Crystal record: LiIn2BiSe2 (I-4m2)

This crystal was derived from CuIn2AsSe2 (I-4m2) by replacing As by Bi, then replacing Cu by Li.

Method
r2SCAN: meta-GGA DFT, gave the structure
PBEsol: plane-wave DFT, relaxed for itself
r2SCAN+SOC: meta-GGA DFT, relaxed for itself
PET-MAD-S 1.6: machine-learned potential, relaxed for itself

Computing times, on virtual CPUs of a shared AMD EPYC server
Method | k-points | One run
r2SCAN | 8×8×8 | 1.8 min on 1 CPU
PBEsol | 8×8×8 | 73 s on 1 CPU
r2SCAN+SOC | 8×8×8 | 2 min on 2 CPUs
HSE06 | 8×8×8 | 2 min on 12 CPUs
PET-MAD-S 1.6 | n/a | under 1 s on 1 CPU
One run is the wall time to compute the 6-atom cell from scratch, at fixed geometry with those k-points, plus any analysis of its bands, orbitals and charges, which differs between methods.

The density of states is a broadened average over interpolated bands, and can be 20% or more from the value at the Fermi level itself.

Structure
The crystal is tetragonal (I-4m2). Its primitive cell in POSCAR format:
LiIn2BiSe2
1.0
0 -4.4561 0
-4.4561 0 0
2.228 -2.228 -9.0836
Li Bi Se In
1 1 2 2
Direct
0 0 0
0.25 0.25 0.5
0.5706 0.9294 0.8587
0.9294 0.5706 0.1413
0.3483 0.6517 0.3034
0.6517 0.3483 0.6966

Properties
Property | r2SCAN | PBEsol | r2SCAN+SOC | PET-MAD-S 1.6
Formation energy (eV/atom) | −0.661 | −0.481 | −0.657 | −0.660
Volume per atom (Å³) | 30.06 | 29.39 | 30.14 | 30.01
Bulk modulus (GPa) | 34 | 32 | n/a | 34
Density of states at E_F (states/eV per atom) | 0.10 | 0.11 | 0.02 | n/a
Shear modulus (GPa) | 15 | 13 | n/a | 16
Debye temperature from elasticity (K) | 177 | 165 | n/a | 183
Highest phonon at Γ (cm⁻¹) | n/a | 350 | n/a | 329

It has no band gap in r2SCAN, and the states at the Fermi level are mainly Bi p.

Stability
At 0 K, PBEsol finds no imaginary vibration at the zone centre.